Cubic AgBSi4N4 from first principles

AgBSi4N4 was derived from AgBC4N4 (P-43m) by replacing C by Si.

PBEsol: plane-wave DFT (VASP), gave the structure
HSE06: hybrid DFT (VASP), relaxed for itself
PET-OMAD-S: machine-learned potential, relaxed for itself
r2SCAN: meta-GGA DFT (VASP), relaxed for itself

Computing times, on virtual CPUs of a shared Intel Xeon server
Method | k-points | One run
PBEsol (VASP) | 4×4×4 | 45 s on 1 CPU
r2SCAN (VASP) | 4×4×4 | 2.6 min on 1 CPU
rMGGAC (VASP) | 4×4×4 | 20 min on 1 CPU
HSE06 (VASP) | 3×3×3 | 3.1 min on 16 CPUs
PET-OMAD-S | n/a | under 1 s on 1 CPU
One run is the wall time to compute the 10-atom cell from scratch, at fixed geometry with those k-points, plus any analysis of its bands, orbitals and charges, which differs between methods. Semilocal runs correct the energies, forces and stresses of HSE06 (VASP) for a coarse k-mesh, and a single run's time leaves them out.

A machine-learned potential finds that this structure, once disturbed, distorts and gains at least 1161 meV per atom. The HSE06 k-mesh is coarse, which can put its gap about 0.05 eV off.

Cubic, P-43m (No. 215), with a = 6.532 Å
B 1b (1/2, 1/2, 1/2)
Si 4e (0.324, 0.324, 0.324)
N 4e (0.185, 0.185, 0.185)
Ag 1a (0, 0, 0)

Ag has 4 N at 2.10 Å.

Property | PBEsol | HSE06 | PET-OMAD-S | r2SCAN
Band gap (eV) | 0.60 | 1.64 | n/a | 0.79
Formation energy (eV/atom) | 1.283 | 1.404 | 1.275 | 1.295
Volume per atom (Å³) | 27.87 | 28.95 | 27.73 | 28.27
Harmonic-mean electron mass (m_e) | 0.482 | 0.549 | n/a | 0.490
Harmonic-mean hole mass (m_e) | 1.08 | 1.34 | n/a | 1.18
Highest TO phonon at Γ (cm⁻¹) | 1229 | n/a | 1251 | 1255

In PBEsol the gap is indirect.

At 0 K, PBEsol finds it unstable against strain. In PBEsol it is unstable against its elements.